Relaxed structures from a DFT study of Si on N's site in BN (P63/mmc)

They can include metastable forms and reference structures, such as a clean host or a free molecule. Learned potentials proposed many of the starting structures, and made any amorphous part.

A periodic cell (B100N99Si, charge +2, atomic moments summing to 0.7 μB), relaxed in r2SCAN+rVV10:
200
Lattice="12.5026 0 0 6.2513 10.8276 0 0 0 13.0573" pbc="T T T"
N 1.255 0.717 1.326
N 11.237 0.718 1.251
B 12.495 1.387 1.304
B 17.491 10.082 1.33
B 9.98 1.441 1.443
N 6.249 9.383 1.392
B 7.508 10.077 1.365
N 8.748 0.722 1.519
B 2.519 1.442 1.495
B 6.249 7.936 1.514
N 8.754 9.38 1.488
N 16.247 9.381 1.463
B 10.006 10.1 1.541
B 14.995 10.101 1.517
N 3.75 0.722 1.556
N 6.25 0.725 1.624
B 5.005 1.448 1.61
B 7.495 1.448 1.593
N 2.501 2.879 1.65
N 5.001 2.891 1.637
N 7.499 2.891 1.621
N 10 2.878 1.615
B 6.25 3.617 1.635
B 8.738 3.615 1.629
N 6.25 5.059 1.642
B 5.002 5.78 1.632
B 7.498 5.78 1.628
N 4.998 7.222 1.578
N 7.501 7.222 1.581
N 10.003 7.212 1.646
N 14.999 7.213 1.649
B 8.753 7.934 1.564
B 16.249 7.937 1.56
N 11.251 9.381 1.617
N 13.75 9.382 1.609
B 12.501 10.107 1.616
B 3.762 3.616 1.651
N 3.749 5.054 1.676
N 8.751 5.053 1.666
B 9.996 5.772 1.687
B 15.006 5.774 1.694
N 12.501 7.206 1.708
B 11.251 7.937 1.653
B 13.75 7.938 1.652
B 11.211 3.604 1.77
B 13.79 3.606 1.781
N 11.253 5.029 1.777
N 13.748 5.03 1.781
B 12.501 5.77 1.764
N 12.5 2.791 1.945
Si 12.512 1.666 3.539
B 11.035 0.69 4.349
B 1.471 0.71 4.452
B 6.248 9.412 4.632
N 7.527 10.127 4.624
N 17.47 10.114 4.586
N 9.938 1.445 4.82
N 6.254 7.975 4.786
B 8.769 9.385 4.838
B 16.236 9.381 4.835
B 8.705 0.709 4.945
N 2.567 1.454 4.92
B 6.257 5.065 4.934
N 5.012 5.793 4.935
N 7.502 5.793 4.914
B 5.008 7.237 4.88
B 7.501 7.238 4.862
B 10.002 7.231 4.949
N 16.257 7.949 4.914
N 8.754 7.95 4.882
N 10.015 10.103 4.925
N 14.99 10.1 4.914
B 3.805 0.712 4.988
B 6.255 0.714 4.997
N 5.023 1.447 5.012
N 7.486 1.445 4.993
B 2.555 2.897 5.034
B 5.023 2.891 5
B 7.493 2.888 4.974
B 9.962 2.884 4.952
B 12.521 3.085 5.011
N 3.774 3.622 5.027
N 6.258 3.619 4.954
N 8.744 3.618 4.976
B 3.772 5.071 5.009
B 8.743 5.067 4.967
N 9.995 5.787 4.98
N 15.022 5.79 5.033
B 12.505 7.227 5.003
B 15.011 7.233 4.988
N 11.255 7.937 4.957
N 13.755 7.936 4.977
B 11.262 9.377 4.957
B 13.746 9.376 4.961
N 12.504 10.101 4.97
N 11.23 3.623 5.059
N 13.795 3.635 5.129
B 11.239 5.095 5.055
B 13.777 5.101 5.099
N 12.507 5.778 5.058
N 1.251 0.725 8.144
N 11.253 0.725 8.129
N 7.502 7.222 8.149
B 6.252 7.943 8.142
N 6.252 9.387 8.118
N 8.752 9.387 8.144
N 16.254 9.387 8.137
B 7.502 10.108 8.136
B 17.504 10.108 8.129
N 3.752 0.725 8.173
N 6.252 0.725 8.185
N 8.753 0.725 8.152
B 2.502 1.446 8.175
B 5.003 1.447 8.193
B 7.502 1.447 8.179
B 10.002 1.446 8.152
B 12.503 1.444 8.153
N 2.501 2.891 8.188
N 5.002 2.891 8.196
N 7.503 2.891 8.18
N 10.003 2.891 8.162
N 12.503 2.891 8.171
B 3.753 3.614 8.204
B 6.252 3.614 8.192
B 8.751 3.613 8.18
B 11.251 3.613 8.187
B 13.755 3.613 8.203
N 3.752 5.057 8.198
N 6.252 5.057 8.178
N 8.752 5.056 8.176
N 11.253 5.056 8.196
N 13.754 5.056 8.211
B 5.003 5.779 8.182
B 7.502 5.779 8.172
B 10.001 5.779 8.19
B 12.503 5.779 8.213
B 15.005 5.779 8.208
N 5.002 7.222 8.154
N 10.002 7.222 8.176
N 12.503 7.221 8.201
N 15.004 7.222 8.187
B 8.752 7.944 8.159
B 11.252 7.944 8.191
B 13.754 7.944 8.194
B 16.255 7.944 8.163
N 11.253 9.387 8.18
N 13.754 9.387 8.176
B 10.003 10.108 8.17
B 12.504 10.109 8.186
B 15.004 10.108 8.16
B 1.254 0.72 11.376
B 3.754 0.721 11.408
B 6.251 0.721 11.418
B 8.749 0.721 11.386
B 11.249 0.72 11.36
N 2.501 1.444 11.412
N 5.001 1.444 11.429
N 7.501 1.443 11.413
N 10.002 1.444 11.378
N 12.503 1.444 11.401
B 2.503 2.888 11.434
B 5.002 2.888 11.433
B 7.501 2.887 11.418
B 10 2.888 11.403
B 12.503 2.89 11.417
N 6.252 3.61 11.435
N 8.752 3.609 11.424
N 11.253 3.608 11.439
B 3.751 5.054 11.444
B 6.251 5.054 11.426
B 8.751 5.053 11.427
B 11.252 5.054 11.447
N 5 5.775 11.431
N 7.502 5.775 11.424
N 10.002 5.774 11.443
B 5.001 7.218 11.399
B 7.502 7.218 11.398
B 10.002 7.218 11.427
B 12.502 7.219 11.448
B 15.002 7.219 11.432
N 6.251 7.941 11.382
N 8.752 7.94 11.405
N 11.252 7.939 11.441
N 13.752 7.94 11.443
N 16.253 7.94 11.403
B 6.252 9.382 11.354
B 8.754 9.382 11.385
B 11.253 9.383 11.422
B 13.752 9.383 11.417
B 16.252 9.383 11.373
N 7.503 10.106 11.366
N 10.003 10.106 11.409
N 12.502 10.105 11.428
N 15.002 10.105 11.393
N 17.503 10.106 11.35
N 3.751 3.61 11.45
N 13.753 3.609 11.461
B 13.753 5.055 11.459
N 12.502 5.774 11.467
N 15.002 5.775 11.459

A periodic cell (B100N99Si, charge -2, atomic moments summing to 0.5 μB), relaxed in r2SCAN+rVV10:
200
Lattice="12.5026 0 0 6.2513 10.8276 0 0 0 13.0573" pbc="T T T"
N 1.25 0.722 1.603
N 3.751 0.721 1.577
N 6.25 0.722 1.567
N 8.75 0.721 1.574
N 11.251 0.722 1.601
B 2.496 1.443 1.605
B 4.999 1.443 1.577
B 7.502 1.443 1.575
B 10.004 1.443 1.602
B 12.502 1.444 1.633
N 2.5 2.888 1.587
N 5.001 2.887 1.574
N 7.501 2.887 1.573
N 10.001 2.888 1.583
N 12.502 2.889 1.606
B 3.747 3.608 1.583
B 6.251 3.608 1.577
B 8.754 3.608 1.58
B 11.254 3.607 1.605
B 13.749 3.607 1.607
N 3.75 5.054 1.575
N 6.251 5.053 1.573
N 8.751 5.053 1.572
N 11.252 5.055 1.578
N 13.752 5.055 1.581
B 4.999 5.775 1.577
B 7.502 5.775 1.575
B 10.003 5.774 1.577
B 12.502 5.774 1.581
B 15 5.774 1.58
N 5 7.219 1.572
N 7.502 7.219 1.57
N 10.002 7.219 1.567
N 12.502 7.22 1.569
N 15.001 7.219 1.569
B 6.251 7.944 1.579
B 8.752 7.942 1.574
B 11.252 7.941 1.571
B 13.751 7.941 1.572
B 16.252 7.942 1.576
N 6.251 9.384 1.58
N 8.753 9.384 1.574
N 11.252 9.384 1.566
N 13.751 9.384 1.566
N 16.251 9.384 1.574
B 7.5 10.109 1.601
B 10.001 10.107 1.577
B 12.502 10.105 1.57
B 15.003 10.106 1.576
B 17.503 10.109 1.601
B 3.76 0.729 4.723
B 8.745 0.73 4.707
N 2.532 1.447 4.697
N 9.972 1.448 4.68
B 2.502 2.889 4.727
B 10.002 2.89 4.718
N 11.236 3.638 4.691
N 13.77 3.637 4.696
B 11.244 5.06 4.717
B 13.762 5.06 4.713
N 6.252 7.932 4.743
N 16.252 7.932 4.741
B 6.252 9.385 4.713
B 8.752 9.376 4.718
B 16.255 9.376 4.7
N 7.517 10.08 4.691
N 14.998 10.104 4.741
N 17.49 10.08 4.677
B 6.253 0.726 4.783
N 5.012 1.449 4.764
N 7.493 1.45 4.756
B 5.003 2.892 4.782
B 7.501 2.893 4.779
N 3.76 3.616 4.754
N 6.252 3.614 4.815
N 8.744 3.617 4.751
B 3.755 5.055 4.774
B 6.253 5.055 4.818
B 8.749 5.055 4.779
N 5.005 5.775 4.803
N 7.5 5.776 4.811
N 9.995 5.784 4.757
N 12.504 5.785 4.754
N 15.012 5.784 4.75
B 5.004 7.218 4.767
B 7.501 7.218 4.776
B 10.001 7.22 4.783
B 12.504 7.218 4.798
B 15.005 7.22 4.771
N 8.755 7.932 4.758
N 11.253 7.943 4.81
N 13.753 7.943 4.798
B 11.252 9.387 4.804
B 13.756 9.387 4.793
N 10.01 10.104 4.761
N 12.504 10.108 4.808
B 11.168 0.674 5.042
B 1.333 0.675 5.051
B 12.502 2.986 5.052
Si 12.498 1.442 6.178
N 6.251 0.72 8.126
N 4.998 2.886 8.144
N 7.505 2.886 8.144
B 6.251 3.606 8.117
N 6.252 5.053 8.108
N 8.754 5.05 8.143
B 4.999 5.776 8.124
B 7.504 5.776 8.117
N 7.501 7.221 8.144
N 10.003 7.218 8.127
N 12.503 7.22 8.14
N 15.002 7.218 8.143
B 11.253 7.94 8.126
B 13.752 7.94 8.134
N 11.254 9.383 8.13
N 13.752 9.383 8.139
B 12.503 10.105 8.125
B 4.997 1.44 8.163
B 7.505 1.44 8.166
B 3.736 3.6 8.191
B 8.767 3.6 8.187
N 3.749 5.051 8.155
B 10.006 5.773 8.167
B 12.503 5.775 8.223
B 14.999 5.773 8.18
N 5.001 7.221 8.154
B 8.753 7.944 8.163
B 16.252 7.944 8.179
B 6.251 7.957 8.19
B 10.002 10.105 8.21
B 15.002 10.105 8.222
N 3.757 0.718 8.257
N 8.745 0.718 8.266
B 12.501 1.443 8.256
N 2.494 2.883 8.322
N 10.008 2.883 8.32
N 11.252 5.06 8.267
N 13.754 5.06 8.274
N 6.251 9.391 8.322
N 8.758 9.379 8.258
N 16.247 9.379 8.272
B 2.494 1.426 8.401
B 10.008 1.426 8.405
B 11.27 3.611 8.406
B 13.735 3.611 8.408
B 7.513 10.12 8.401
B 17.492 10.12 8.408
N 1.283 0.703 8.602
N 11.22 0.703 8.607
N 12.503 2.924 8.606
B 3.751 0.725 11.438
B 6.254 0.725 11.402
B 8.758 0.726 11.444
N 5.003 1.446 11.416
N 7.504 1.446 11.419
B 5.003 2.89 11.421
B 7.505 2.89 11.419
N 3.754 3.612 11.448
N 6.254 3.611 11.407
N 8.753 3.611 11.441
B 3.754 5.054 11.43
B 6.254 5.055 11.406
B 8.755 5.053 11.419
B 11.255 5.051 11.448
N 5.004 5.776 11.415
N 7.504 5.775 11.406
N 10.005 5.776 11.421
N 12.506 5.775 11.438
N 15.006 5.776 11.435
B 5.005 7.22 11.428
B 7.504 7.22 11.418
B 10.004 7.219 11.402
B 12.505 7.218 11.402
B 15.007 7.219 11.418
N 6.255 7.94 11.444
N 8.755 7.941 11.414
N 11.255 7.942 11.389
N 13.756 7.942 11.4
N 16.257 7.941 11.431
B 8.752 9.387 11.437
B 11.254 9.386 11.392
B 13.757 9.387 11.401
N 10.004 10.107 11.42
N 12.505 10.108 11.388
N 15.007 10.108 11.433
B 1.251 0.725 11.48
B 11.259 0.725 11.483
N 2.505 1.446 11.492
N 10.004 1.446 11.496
N 12.506 1.445 11.523
B 2.502 2.888 11.479
B 10.006 2.888 11.478
B 12.506 2.885 11.485
N 11.253 3.612 11.497
N 13.758 3.612 11.5
B 13.757 5.051 11.456
B 6.254 9.386 11.476
B 16.26 9.387 11.452
N 7.504 10.104 11.489
N 17.507 10.105 11.495

A periodic cell (B48N47Si, charge +1), relaxed in r2SCAN+rVV10:
96
Lattice="3.7508 -6.4965 6.5286 -7.5016 0 6.5286 -5.001 -8.662 0" pbc="T T T"
B -5.004 -7.21 1.3
N -3.756 -7.938 1.468
B -2.483 -7.211 1.533
N -2.502 -5.774 1.548
B -3.739 -5.041 1.486
B -1.252 -0.74 1.533
B -3.748 -9.403 1.554
B -1.243 -5.053 1.626
N -3.749 -3.61 1.583
N -1.25 -3.611 1.647
B -2.497 -2.89 1.621
B 0.003 -2.896 1.644
N -2.498 -1.445 1.611
N -0.001 -1.445 1.58
Si -4.986 -7.241 3.622
B -6.447 -8.06 4.514
B -3.547 -8.061 4.538
B -5 -5.535 4.461
N -7.556 -7.227 4.843
B -7.511 -5.768 4.832
N -6.272 -4.998 4.815
B -4.998 -10.116 4.905
N -6.283 -9.42 4.906
N -3.71 -9.432 4.89
N -2.442 -7.231 4.886
B -2.494 -5.774 4.891
N 1.245 -5.051 4.941
N -3.739 -5.01 4.869
B -3.749 -12.274 4.955
N -5.001 -11.551 4.984
N -2.487 -11.573 4.968
B -2.466 -10.143 4.985
N -1.229 -9.396 4.997
B -1.203 -7.952 4.998
B -8.793 -7.945 4.993
N 0.025 -7.217 4.995
B 0.001 -5.776 4.968
N -1.252 -5.054 4.986
B -6.269 -3.57 4.985
B -1.252 -3.61 5.029
B -5.013 -1.437 5.037
B -7.525 -10.124 5.073
N -8.767 -9.385 5.061
B -3.75 -3.584 5.058
N -5.008 -2.873 5.052
N -2.501 -2.89 5.122
N -1.251 -12.262 7.893
N -2.502 -14.437 7.966
B -3.77 -13.708 8.047
B -2.513 -11.536 8.007
N -3.75 -12.271 8.07
N -2.5 -10.106 8.103
B -1.249 -9.382 8.128
N -8.755 -7.94 8.148
N 0.002 -5.775 8.143
N -6.25 -12.273 8.211
B -7.502 -11.55 8.227
B -5.006 -11.546 8.161
N -10.005 -10.105 8.172
N -7.504 -10.106 8.218
N -5 -10.106 8.182
B -8.75 -9.386 8.181
B -6.252 -9.384 8.205
B -3.753 -9.381 8.163
N -6.252 -7.942 8.207
N -3.749 -7.941 8.202
N -1.247 -7.942 8.176
B -7.497 -7.22 8.182
B -5 -7.22 8.213
B -2.501 -7.219 8.197
B -0.001 -7.22 8.153
N -7.502 -5.777 8.187
N -5 -5.777 8.225
N -2.5 -5.777 8.216
B -6.248 -5.057 8.211
B -3.751 -5.055 8.227
B -1.253 -5.053 8.194
N -6.251 -3.611 8.209
N -3.751 -3.61 8.235
B -5 -2.892 8.211
N -5.001 -11.548 11.45
B -7.512 -14.439 11.481
N -8.757 -13.721 11.471
N -6.273 -13.713 11.507
B -8.742 -12.282 11.465
B -6.253 -12.272 11.463
N -7.497 -11.554 11.462
B -7.487 -10.112 11.483
B -5.002 -10.101 11.473
N -6.245 -9.383 11.478
N -3.764 -9.364 11.515
B -6.237 -7.941 11.485
B -3.757 -7.929 11.488
N -4.999 -7.21 11.461
N -2.508 -7.214 11.507
B -5.01 -5.773 11.453

A periodic cell (B48N47Si, charge -1), relaxed in r2SCAN+rVV10:
96
Lattice="3.7508 -6.4965 6.5286 -7.5016 0 6.5286 -5.001 -8.662 0" pbc="T T T"
B -3.75 -9.382 1.593
N -6.254 -7.938 1.563
N -3.751 -7.94 1.575
B -5.002 -7.218 1.57
B -2.499 -7.221 1.621
N -5 -5.775 1.571
N -2.495 -5.777 1.593
B -3.748 -5.055 1.58
B -1.239 -5.06 1.633
N -3.748 -3.61 1.573
N -1.246 -3.613 1.588
B -2.498 -2.89 1.567
B 0.003 -2.888 1.614
N -2.501 -1.445 1.562
N 0 -1.444 1.574
B -1.25 -0.72 1.566
B -7.512 -10.115 4.667
B -4.997 -10.107 4.722
N -8.765 -9.385 4.746
N -6.271 -9.411 4.663
N -3.718 -9.423 4.695
B -8.781 -7.939 4.74
N -7.549 -7.219 4.704
N -2.449 -7.225 4.72
B -2.497 -5.776 4.748
N -6.274 -5.011 4.728
N -3.738 -5.021 4.688
B -3.748 -3.595 4.683
N -2.499 -2.888 4.679
N -4.997 -11.553 4.774
N -2.489 -11.567 4.841
B -2.48 -10.131 4.756
N -1.232 -9.393 4.82
B -1.217 -7.942 4.787
B -7.507 -5.772 4.776
N -1.246 -5.052 4.798
B -6.268 -3.585 4.775
B -1.249 -3.61 4.751
N -5.006 -2.875 4.767
B -5.007 -1.44 4.822
B -3.748 -12.274 4.856
N 0.019 -7.216 4.899
B 0.003 -5.774 4.887
N 1.249 -5.05 4.943
B -6.369 -8.007 5.011
B -3.63 -8.012 5.022
B -5.002 -5.644 5.025
Si -5.002 -7.228 6.055
B -3.754 -13.712 8.112
N -3.753 -12.267 8.131
B -2.499 -11.547 8.148
N -10.002 -10.105 8.148
B -0.002 -7.219 8.132
N -0.005 -5.774 8.123
N -6.253 -12.27 8.175
B -7.503 -11.548 8.216
B -5.002 -11.54 8.183
N -7.503 -10.107 8.248
N -2.497 -10.106 8.212
B -8.751 -9.384 8.206
B -1.248 -9.384 8.174
N -8.753 -7.942 8.223
N -1.247 -7.941 8.208
B -1.259 -5.055 8.181
N -6.251 -3.606 8.232
B -5 -2.886 8.212
N -5 -10.099 8.287
B -5 -7.218 8.299
N -7.494 -5.779 8.278
N -2.506 -5.777 8.288
N -3.751 -3.607 8.255
B -6.257 -9.376 8.371
B -3.741 -9.377 8.359
B -7.498 -7.229 8.36
B -2.501 -7.228 8.358
B -3.76 -5.05 8.376
B -6.24 -5.05 8.365
N -6.274 -7.954 8.54
N -3.725 -7.954 8.536
N -5.001 -5.748 8.545
N -6.271 -13.713 11.373
B -8.746 -12.28 11.442
B -6.253 -12.272 11.402
N -7.499 -11.552 11.44
N -5.006 -11.547 11.376
B -7.494 -10.109 11.429
B -5.001 -10.103 11.435
N -3.761 -9.369 11.426
B -7.51 -14.438 11.454
N -8.753 -13.717 11.501
N -6.247 -9.385 11.479
B -6.24 -7.939 11.474
B -3.755 -7.931 11.47
N -4.999 -7.213 11.53
N -2.503 -7.215 11.459
B -5.004 -5.774 11.496

A periodic cell (B48N47Si, charge +3), relaxed in HSE06:
96
Lattice="3.7508 -6.4965 6.5286 -7.5016 0 6.5286 -5.001 -8.662 0" pbc="T T T"
N -6.263 -7.958 1.54
B -1.267 -0.754 1.546
B -3.756 -9.414 1.572
N -3.758 -7.957 1.631
B -0.016 -2.897 1.596
N -2.516 -1.469 1.615
N -0.01 -1.459 1.556
B -5.012 -7.298 1.674
B -2.495 -7.235 1.7
B -1.257 -5.059 1.692
N -1.258 -3.626 1.673
B -2.509 -2.906 1.705
N -2.504 -5.792 1.815
N -3.762 -3.642 1.845
B -3.717 -5.061 1.96
N -5.017 -5.851 2.24
Si -5.15 -6.615 3.982
B -6.501 -7.931 4.491
N -6.307 -9.34 4.617
B -5.015 -10.02 4.678
N -3.754 -9.271 4.72
B -3.617 -7.833 4.71
B -3.753 -12.219 4.841
N -4.996 -11.468 4.799
B -7.533 -10.087 4.818
N -2.509 -11.496 4.866
B -2.505 -10.048 4.859
N -8.796 -9.396 4.911
N -1.246 -9.349 4.95
B 0.022 -5.741 4.939
N 1.253 -5.012 4.861
B -6.232 -3.623 4.932
B -1.225 -3.551 4.906
N -5.003 -2.907 4.942
N -2.494 -2.86 4.899
B -5.033 -1.449 4.91
B -8.856 -7.968 5.019
B -1.198 -7.913 5.01
N -7.62 -7.245 5.017
N 0.031 -7.189 4.969
N -1.219 -4.995 5.012
B -3.722 -3.562 5.035
N -2.439 -7.156 5.067
B -7.565 -5.825 5.12
N -6.16 -5.192 5.106
N -8.76 -5.063 5.08
B -2.433 -5.714 5.184
N -3.704 -4.994 5.357
B -4.944 -5.393 5.988
N -5.001 -5.758 7.496
B -5.002 -7.284 7.859
B -6.306 -5.037 7.947
N -3.76 -7.955 8.034
N -6.248 -7.945 8.006
B -3.699 -5.032 7.978
N -10.005 -10.12 8.125
B -6.254 -9.398 8.135
B -7.507 -7.234 8.077
B -2.501 -7.239 8.112
N -7.504 -5.784 8.078
N -2.508 -5.789 8.118
N -6.259 -3.625 8.056
N -3.755 -3.622 8.128
B -5.004 -2.892 8.102
B -3.769 -13.734 8.181
N -6.257 -12.282 8.219
B -7.498 -11.552 8.194
B -5.015 -11.559 8.234
N -7.503 -10.112 8.179
N -5.006 -10.118 8.186
B -8.752 -9.397 8.155
B -3.764 -9.403 8.188
N -1.263 -7.966 8.209
N -8.753 -7.948 8.164
B -0.01 -7.239 8.176
N -0.008 -5.792 8.188
B -1.249 -5.06 8.198
N -3.757 -12.289 8.299
N -2.512 -10.132 8.346
B -1.259 -9.403 8.316
B -2.553 -11.554 8.444
N -8.779 -13.694 11.426
B -8.771 -12.244 11.438
N -3.734 -9.431 11.434
B -3.756 -7.958 11.413
N -4.994 -7.218 11.403
N -2.524 -7.228 11.425
B -5.013 -5.762 11.407
B -7.552 -14.438 11.466
N -7.515 -11.535 11.509
B -7.504 -10.092 11.496
B -5.01 -10.116 11.514
N -6.245 -9.381 11.492
B -6.237 -7.933 11.458
N -6.316 -13.717 11.563
B -6.284 -12.276 11.56

A periodic cell (B48N47Si, charge +2, net moment 1 μB), relaxed in HSE06:
96
Lattice="3.7508 -6.4965 6.5286 -7.5016 0 6.5286 -5.001 -8.662 0" pbc="T T T"
N -3.751 -7.946 1.431
B -5.012 -7.279 1.381
B -1.262 -0.75 1.431
N -0.004 -1.447 1.483
B -2.481 -7.217 1.564
N -1.252 -3.61 1.649
B 0.001 -2.891 1.591
N -2.508 -1.456 1.553
N -2.501 -5.78 1.687
B -1.238 -5.047 1.665
B -2.5 -2.896 1.65
B -3.716 -5.056 1.807
N -3.756 -3.632 1.764
N -5.005 -5.873 1.987
Si -4.992 -7.01 3.587
B -6.471 -7.984 4.389
B -3.52 -7.96 4.507
N -6.282 -9.376 4.644
B -5 -10.077 4.688
N -3.719 -9.366 4.682
N -4.99 -11.514 4.838
N -7.579 -7.227 4.823
B -3.746 -12.258 4.869
N -2.495 -11.545 4.898
B -7.513 -10.102 4.875
B -2.477 -10.11 4.863
N -8.767 -9.393 4.919
N -1.231 -9.388 4.94
B -8.813 -7.958 4.929
N -2.418 -7.206 4.931
B -7.544 -5.79 4.937
B 0.022 -5.771 4.941
N 1.254 -5.041 4.893
B -1.23 -3.583 4.938
B -1.183 -7.95 4.977
N 0.037 -7.215 4.969
B -2.442 -5.76 5.013
B -4.977 -5.549 5.004
N -6.275 -5.041 5.038
N -1.223 -5.031 4.982
B -6.268 -3.574 5.021
N -5.002 -2.888 5.022
N -2.486 -2.869 4.982
B -5.013 -1.444 4.959
N -3.702 -5.015 5.117
B -3.728 -3.558 5.07
N -2.517 -14.448 7.879
B -3.774 -13.719 8.046
B -11.249 -9.41 7.991
N -10.001 -10.102 8.084
B -8.747 -9.381 8.116
N -8.751 -7.934 8.12
B -0.007 -7.227 8.127
N -0.005 -5.779 8.111
B -4.998 -2.885 8.148
N -6.252 -12.265 8.176
N -3.753 -12.278 8.182
B -7.503 -11.54 8.178
B -5.013 -11.541 8.183
N -7.5 -10.096 8.16
N -5.001 -10.103 8.2
B -6.251 -9.373 8.181
B -3.756 -9.382 8.233
N -1.252 -7.952 8.213
N -6.25 -7.932 8.179
N -3.75 -7.942 8.213
B -7.494 -7.209 8.167
B -4.999 -7.213 8.203
B -2.502 -7.218 8.213
N -7.499 -5.767 8.18
N -4.998 -5.768 8.193
N -2.499 -5.774 8.2
B -6.246 -5.046 8.189
B -3.747 -5.046 8.203
B -1.255 -5.047 8.171
N -6.251 -3.603 8.16
N -3.75 -3.602 8.187
B -2.541 -11.553 8.328
N -2.501 -10.128 8.304
B -1.253 -9.39 8.279
B -8.754 -12.276 11.442
B -3.757 -7.94 11.45
N -4.996 -7.217 11.428
B -5.007 -5.774 11.425
B -7.523 -14.448 11.457
N -8.761 -13.718 11.452
N -6.285 -13.722 11.492
B -6.268 -12.282 11.485
N -7.506 -11.558 11.481
N -5.012 -11.558 11.503
B -7.491 -10.117 11.478
B -5.008 -10.112 11.493
N -6.246 -9.392 11.481
N -3.76 -9.383 11.487
B -6.23 -7.948 11.464
N -2.509 -7.228 11.455

A periodic cell (B48N47Si, charge +1), relaxed in HSE06:
96
Lattice="3.7508 -6.4965 6.5286 -7.5016 0 6.5286 -5.001 -8.662 0" pbc="T T T"
N -3.742 -7.947 1.33
B -5.008 -7.282 1.385
B -1.264 -0.746 1.427
B -2.49 -7.222 1.508
N -0.004 -1.444 1.478
B 0 -2.886 1.602
N -2.511 -1.457 1.561
N -2.501 -5.782 1.654
B -1.241 -5.048 1.661
N -1.253 -3.608 1.659
B -2.503 -2.897 1.658
B -3.723 -5.066 1.787
N -3.757 -3.635 1.763
N -5.003 -5.876 1.936
Si -4.985 -7.001 3.663
B -6.459 -8.001 4.388
B -3.522 -8.006 4.419
B -4.996 -10.093 4.708
N -6.28 -9.392 4.678
N -3.707 -9.404 4.683
N -7.567 -7.22 4.819
B -3.75 -12.27 4.89
N -2.493 -11.564 4.926
N -4.995 -11.531 4.869
B -7.51 -10.106 4.915
B -2.477 -10.13 4.886
N -8.764 -9.387 4.935
B -8.799 -7.949 4.922
N -2.433 -7.221 4.89
B -7.519 -5.769 4.948
B -4.997 -5.558 4.891
N 1.245 -5.05 4.9
N -1.234 -9.399 4.957
B -1.201 -7.954 4.979
N 0.027 -7.222 4.982
B -2.478 -5.764 4.998
B 0.007 -5.778 4.952
N -1.238 -5.043 4.997
B -1.24 -3.594 4.975
N -2.486 -2.868 5.042
B -5.011 -1.44 4.987
N -6.284 -4.997 5.104
N -3.717 -4.996 5.144
B -6.275 -3.563 5.109
B -3.733 -3.562 5.142
N -5.005 -2.871 5.096
N -2.521 -14.452 7.856
B -3.768 -13.723 8.041
B -11.247 -9.4 7.954
N -10 -10.1 8.078
B -8.748 -9.379 8.106
N -8.75 -7.934 8.097
B -0.008 -7.227 8.136
N -0.006 -5.78 8.116
N -6.253 -12.266 8.191
N -3.754 -12.281 8.178
B -7.503 -11.539 8.192
B -5.011 -11.543 8.193
N -7.5 -10.096 8.171
N -5.001 -10.103 8.214
B -6.252 -9.373 8.192
B -3.754 -9.385 8.246
N -1.253 -7.954 8.225
N -6.25 -7.931 8.191
N -3.75 -7.943 8.231
B -7.496 -7.21 8.164
B -4.999 -7.212 8.223
B -2.503 -7.219 8.229
N -7.5 -5.767 8.187
N -4.999 -5.768 8.227
N -2.5 -5.774 8.218
B -6.247 -5.045 8.205
B -3.75 -5.046 8.222
B -1.255 -5.049 8.183
N -6.252 -3.6 8.182
N -3.75 -3.601 8.21
B -4.999 -2.881 8.161
B -2.532 -11.564 8.319
N -2.5 -10.131 8.306
B -1.253 -9.394 8.285
B -7.519 -14.446 11.442
N -8.762 -13.724 11.43
B -8.752 -12.286 11.445
N -5.003 -7.217 11.427
B -5.012 -5.777 11.421
N -6.28 -13.72 11.468
B -6.262 -12.281 11.477
N -7.506 -11.561 11.481
N -5.011 -11.555 11.51
B -7.494 -10.12 11.489
B -5.006 -10.109 11.518
N -6.25 -9.393 11.493
N -3.769 -9.367 11.537
B -6.239 -7.95 11.476
B -3.761 -7.934 11.463
N -2.509 -7.222 11.451
